Relaxed structures: V2FeGa

In V2FeGa, every Fe atom was replaced by Mn, Co or Cu. Each began in the structure of V2FeGa, and the atoms and the lattice relaxed within its symmetry.

V2MnGa (Ama2), relaxed in PBEsol (VASP):
{"group": "Ama2", "cell": {"a": 4.611, "b": 6.549, "c": 6.523}, "sites": [["Ga", "4b", 0.25, 0.2476, 0.7455], ["Mn", "4b", 0.25, 0.3729, 0.1233], ["V", "4a", 0, 0, 0.9958], ["V", "4b", 0.25, 0.1241, 0.3706]]}

V2CoGa (Ama2), relaxed in PBEsol (VASP):
{"group": "Ama2", "cell": {"a": 4.536, "b": 6.567, "c": 6.584}, "sites": [["Co", "4b", 0.25, 0.3688, 0.115], ["Ga", "4b", 0.25, 0.2372, 0.7442], ["V", "4a", 0, 0, 0.0042], ["V", "4b", 0.25, 0.1126, 0.3718]]}

V2CuGa (Ama2), relaxed in PBEsol (VASP):
{"group": "Ama2", "cell": {"a": 4.447, "b": 6.808, "c": 6.894}, "sites": [["Cu", "4b", 0.25, 0.3715, 0.1217], ["Ga", "4b", 0.25, 0.2349, 0.7426], ["V", "4a", 0, 0, 0.0108], ["V", "4b", 0.25, 0.1039, 0.3601]]}
